Relaxed structures: Cu2ZnSnS4

In Cu2ZnSnS4, one Zn atom in 5 was replaced by Ti or Ru. All runs used one cell of 40 atoms, in which the atoms and the lattice relaxed.

Cu2ZnSnS4 (I-4), relaxed in vdW-DF3-opt1 (Quantum ESPRESSO):
{"group": "I-4", "cell": {"a": 5.397, "c": 10.797}, "sites": [["Cu", "2a", 0, 0, 0], ["Cu", "2c", 0, 0.5, 0.25], ["S", "8g", 0.2318, 0.2598, 0.12], ["Sn", "2d", 0, 0.5, 0.75], ["Zn", "2b", 0, 0, 0.5]]}

Cu2ZnSnS4 (I-4), relaxed in r2SCAN0 (our DFT code):
{"group": "I-4", "cell": {"a": 5.426, "c": 10.814}, "sites": [["Cu", "2a", 0, 0, 0], ["Cu", "2c", 0, 0.5, 0.25], ["S", "8g", 0.2425, 0.2549, 0.1221], ["Sn", "2d", 0, 0.5, 0.75], ["Zn", "2b", 0, 0, 0.5]]}

Cu2ZnSnS4 (I-4), relaxed in BLYP (SIESTA):
{"group": "I-4", "cell": {"a": 5.622, "c": 11.248}, "sites": [["Cu", "2a", 0, 0, 0], ["Cu", "2c", 0, 0.5, 0.25], ["S", "8g", 0.2343, 0.2589, 0.1203], ["Sn", "2d", 0, 0.5, 0.75], ["Zn", "2b", 0, 0, 0.5]]}

Ti substituting for Zn in Cu2ZnSnS4 (I-4), 1 in 5, relaxed in r2SCAN (our DFT code):
{"group": "I-4", "cell": {"a": 12.1, "c": 10.941}, "sites": [["Cu", "2a", 0, 0, 0], ["Cu", "2d", 0, 0.5, 0.75], ["Cu", "8g", 0.0998, 0.1985, 0.247], ["Cu", "8g", 0.1009, 0.7032, 0.4947], ["S", "8g", 0.0424, 0.8492, 0.1198], ["S", "8g", 0.0505, 0.3415, 0.3763], ["S", "8g", 0.0522, 0.3638, 0.8845], ["S", "8g", 0.059, 0.8526, 0.6186], ["S", "8g", 0.2435, 0.2458, 0.1212], ["Sn", "2c", 0, 0.5, 0.25], ["Sn", "8g", 0.0997, 0.2043, 0.7548], ["Ti", "2b", 0, 0, 0.5], ["Zn", "8g", 0.0979, 0.6979, 0.0013]]}

Ti substituting for Zn in Cu2ZnSnS4 (I-4), 1 in 5, relaxed in PBEsol (our DFT code):
{"group": "I-4", "cell": {"a": 12.016, "c": 10.862}, "sites": [["Cu", "2a", 0, 0, 0], ["Cu", "2d", 0, 0.5, 0.75], ["Cu", "8g", 0.1003, 0.1987, 0.2476], ["Cu", "8g", 0.101, 0.7029, 0.4944], ["S", "8g", 0.0396, 0.8493, 0.119], ["S", "8g", 0.0505, 0.3395, 0.3772], ["S", "8g", 0.0523, 0.366, 0.8852], ["S", "8g", 0.0614, 0.8526, 0.6168], ["S", "8g", 0.2414, 0.2455, 0.1201], ["Sn", "2c", 0, 0.5, 0.25], ["Sn", "8g", 0.0999, 0.204, 0.7548], ["Ti", "2b", 0, 0, 0.5], ["Zn", "8g", 0.0974, 0.698, 0.0015]]}

Ti substituting for Zn in Cu2ZnSnS4 (I-4), 1 in 5, relaxed in vdW-DF3-opt1 (Quantum ESPRESSO):
{"group": "I-4", "cell": {"a": 12.071, "c": 10.907}, "sites": [["Cu", "2a", 0, 0, 0], ["Cu", "2d", 0, 0.5, 0.75], ["Cu", "8g", 0.1001, 0.1988, 0.2475], ["Cu", "8g", 0.1013, 0.7027, 0.494], ["S", "8g", 0.0396, 0.8492, 0.1189], ["S", "8g", 0.0506, 0.3397, 0.3773], ["S", "8g", 0.0522, 0.366, 0.8853], ["S", "8g", 0.0615, 0.8531, 0.6163], ["S", "8g", 0.2414, 0.245, 0.1201], ["Sn", "2c", 0, 0.5, 0.25], ["Sn", "8g", 0.0998, 0.204, 0.7548], ["Ti", "2b", 0, 0, 0.5], ["Zn", "8g", 0.0973, 0.698, 0.0015]]}

Ti substituting for Zn in Cu2ZnSnS4 (I-4), 1 in 5, relaxed in r2SCAN+D3(BJ) (our DFT code):
{"group": "I-4", "cell": {"a": 12.025, "c": 10.889}, "sites": [["Cu", "2a", 0, 0, 0], ["Cu", "2d", 0, 0.5, 0.75], ["Cu", "8g", 0.1, 0.1985, 0.2466], ["Cu", "8g", 0.1006, 0.7039, 0.4945], ["S", "8g", 0.0423, 0.8491, 0.1196], ["S", "8g", 0.0505, 0.3411, 0.3761], ["S", "8g", 0.0525, 0.3643, 0.885], ["S", "8g", 0.0592, 0.8525, 0.6191], ["S", "8g", 0.2437, 0.2458, 0.1211], ["Sn", "2c", 0, 0.5, 0.25], ["Sn", "8g", 0.0995, 0.2045, 0.7551], ["Ti", "2b", 0, 0, 0.5], ["Zn", "8g", 0.0979, 0.6977, 0.0014]]}

Ti substituting for Zn in Cu2ZnSnS4 (I-4), 1 in 5, relaxed in HSE06 (our DFT code):
{"group": "I-4", "cell": {"a": 12.166, "c": 10.989}, "sites": [["Cu", "2a", 0, 0, 0], ["Cu", "2d", 0, 0.5, 0.75], ["Cu", "8g", 0.0991, 0.1987, 0.2465], ["Cu", "8g", 0.1001, 0.7043, 0.495], ["S", "8g", 0.0471, 0.8492, 0.1209], ["S", "8g", 0.0504, 0.3445, 0.3752], ["S", "8g", 0.0525, 0.3598, 0.8832], ["S", "8g", 0.0542, 0.8524, 0.6222], ["S", "8g", 0.2468, 0.2468, 0.1229], ["Sn", "2c", 0, 0.5, 0.25], ["Sn", "8g", 0.0996, 0.2045, 0.7543], ["Ti", "2b", 0, 0, 0.5], ["Zn", "8g", 0.0987, 0.6978, 0.0008]]}

Ti substituting for Zn in Cu2ZnSnS4 (I-4), 1 in 5, relaxed in r2SCAN0 (our DFT code):
{"group": "I-4", "cell": {"a": 12.101, "c": 10.935}, "sites": [["Cu", "2a", 0, 0, 0], ["Cu", "2d", 0, 0.5, 0.75], ["Cu", "8g", 0.0991, 0.7048, 0.4958], ["Cu", "8g", 0.0994, 0.199, 0.2457], ["S", "8g", 0.0477, 0.849, 0.1207], ["S", "8g", 0.0507, 0.3444, 0.3752], ["S", "8g", 0.0521, 0.3592, 0.8832], ["S", "8g", 0.0538, 0.8513, 0.6249], ["S", "8g", 0.2476, 0.2477, 0.1225], ["Sn", "2c", 0, 0.5, 0.25], ["Sn", "8g", 0.0998, 0.2046, 0.7548], ["Ti", "2b", 0, 0, 0.5], ["Zn", "8g", 0.0993, 0.6977, 0.0007]]}

Ti substituting for Zn in Cu2ZnSnS4 (I-4), 1 in 5, relaxed in BLYP (SIESTA):
{"group": "I-4", "cell": {"a": 12.597, "c": 11.351}, "sites": [["Cu", "2a", 0, 0, 0], ["Cu", "2d", 0, 0.5, 0.75], ["Cu", "8g", 0.0984, 0.2003, 0.2482], ["Cu", "8g", 0.1029, 0.6998, 0.494], ["S", "8g", 0.0397, 0.8488, 0.1188], ["S", "8g", 0.0506, 0.3419, 0.3783], ["S", "8g", 0.0514, 0.364, 0.8833], ["S", "8g", 0.0604, 0.8563, 0.6132], ["S", "8g", 0.2403, 0.2444, 0.1204], ["Sn", "2c", 0, 0.5, 0.25], ["Sn", "8g", 0.1011, 0.2027, 0.7532], ["Ti", "2b", 0, 0, 0.5], ["Zn", "8g", 0.097, 0.6989, 0.0006]]}

Ru substituting for Zn in Cu2ZnSnS4 (I-4), 1 in 5, spin-polarized, relaxed in r2SCAN (our DFT code):
{"group": "I-4", "cell": {"a": 12.149, "c": 10.733}, "sites": [["Cu", "2a", 0, 0, 0], ["Cu", "2d", 0, 0.5, 0.75], ["Cu", "8g", 0.101, 0.1952, 0.2543], ["Cu", "8g", 0.102, 0.6967, 0.4969], ["Ru", "2b", 0, 0, 0.5], ["S", "8g", 0.0433, 0.8517, 0.1244], ["S", "8g", 0.048, 0.3579, 0.8809], ["S", "8g", 0.0509, 0.3429, 0.3785], ["S", "8g", 0.0591, 0.8481, 0.6112], ["S", "8g", 0.2413, 0.2473, 0.123], ["Sn", "2c", 0, 0.5, 0.25], ["Sn", "8g", 0.0968, 0.2022, 0.7473], ["Zn", "8g", 0.1, 0.7023, 0.0026]]}

Ru substituting for Zn in Cu2ZnSnS4 (I-4), 1 in 5, spin-polarized, relaxed in PBEsol (our DFT code) (doubtful):
{"group": "I-4", "cell": {"a": 12.002, "c": 10.795}, "sites": [["Cu", "2a", 0, 0, 0], ["Cu", "2d", 0, 0.5, 0.75], ["Cu", "8g", 0.1006, 0.1972, 0.2508], ["Cu", "8g", 0.1015, 0.7044, 0.4961], ["Ru", "2b", 0, 0, 0.5], ["S", "8g", 0.0405, 0.8501, 0.121], ["S", "8g", 0.0498, 0.3395, 0.379], ["S", "8g", 0.0528, 0.3644, 0.8844], ["S", "8g", 0.0621, 0.8559, 0.6118], ["S", "8g", 0.2418, 0.2458, 0.1225], ["Sn", "2c", 0, 0.5, 0.25], ["Sn", "8g", 0.0956, 0.203, 0.7516], ["Zn", "8g", 0.0979, 0.6991, 0.0014]]}

Ru substituting for Zn in Cu2ZnSnS4 (I-4), 1 in 5, spin-polarized, relaxed in r2SCAN+D3(BJ) (our DFT code):
{"group": "I-4", "cell": {"a": 12.082, "c": 10.668}, "sites": [["Cu", "2a", 0, 0, 0], ["Cu", "2d", 0, 0.5, 0.75], ["Cu", "8g", 0.101, 0.195, 0.2544], ["Cu", "8g", 0.1021, 0.696, 0.4966], ["Ru", "2b", 0, 0, 0.5], ["S", "8g", 0.0431, 0.8518, 0.1245], ["S", "8g", 0.0476, 0.3581, 0.8811], ["S", "8g", 0.0511, 0.3425, 0.3786], ["S", "8g", 0.0595, 0.8477, 0.6109], ["S", "8g", 0.241, 0.2472, 0.1229], ["Sn", "2c", 0, 0.5, 0.25], ["Sn", "8g", 0.0966, 0.2023, 0.7471], ["Zn", "8g", 0.1002, 0.7025, 0.0028]]}

Ru substituting for Zn in Cu2ZnSnS4 (I-4), 1 in 5, spin-polarized, relaxed in HSE06 (our DFT code):
{"group": "I-4", "cell": {"a": 12.26, "c": 10.736}, "sites": [["Cu", "2a", 0, 0, 0], ["Cu", "2d", 0, 0.5, 0.75], ["Cu", "8g", 0.1005, 0.195, 0.2558], ["Cu", "8g", 0.1025, 0.694, 0.4964], ["Ru", "2b", 0, 0, 0.5], ["S", "8g", 0.0463, 0.8522, 0.1265], ["S", "8g", 0.047, 0.3535, 0.8783], ["S", "8g", 0.0513, 0.3464, 0.3779], ["S", "8g", 0.055, 0.846, 0.611], ["S", "8g", 0.2433, 0.2472, 0.124], ["Sn", "2c", 0, 0.5, 0.25], ["Sn", "8g", 0.098, 0.2019, 0.7458], ["Zn", "8g", 0.1002, 0.7031, 0.0028]]}

Ru substituting for Zn in Cu2ZnSnS4 (I-4), 1 in 5, spin-polarized, relaxed in r2SCAN0 (our DFT code):
{"group": "I-4", "cell": {"a": 12.209, "c": 10.668}, "sites": [["Cu", "2a", 0, 0, 0], ["Cu", "2d", 0, 0.5, 0.75], ["Cu", "8g", 0.1007, 0.1948, 0.2559], ["Cu", "8g", 0.1025, 0.6929, 0.496], ["Ru", "2b", 0, 0, 0.5], ["S", "8g", 0.0463, 0.353, 0.8783], ["S", "8g", 0.0467, 0.8522, 0.1269], ["S", "8g", 0.0516, 0.3468, 0.3777], ["S", "8g", 0.055, 0.8445, 0.6115], ["S", "8g", 0.2435, 0.2473, 0.1238], ["Sn", "2c", 0, 0.5, 0.25], ["Sn", "8g", 0.0981, 0.2021, 0.7457], ["Zn", "8g", 0.1005, 0.7034, 0.0031]]}

Ru substituting for Zn in Cu2ZnSnS4 (I-4), 1 in 5, spin-polarized, relaxed in BLYP (SIESTA) (doubtful):
{"group": "I-4", "cell": {"a": 12.564, "c": 11.333}, "sites": [["Cu", "2a", 0, 0, 0], ["Cu", "2d", 0, 0.5, 0.75], ["Cu", "8g", 0.0991, 0.1989, 0.2506], ["Cu", "8g", 0.1026, 0.7043, 0.4955], ["Ru", "2b", 0, 0, 0.5], ["S", "8g", 0.0402, 0.8487, 0.1197], ["S", "8g", 0.05, 0.3418, 0.3793], ["S", "8g", 0.0535, 0.364, 0.8836], ["S", "8g", 0.0618, 0.859, 0.61], ["S", "8g", 0.2419, 0.2441, 0.1227], ["Sn", "2c", 0, 0.5, 0.25], ["Sn", "8g", 0.0975, 0.2022, 0.7526], ["Zn", "8g", 0.0964, 0.6987, 0]]}
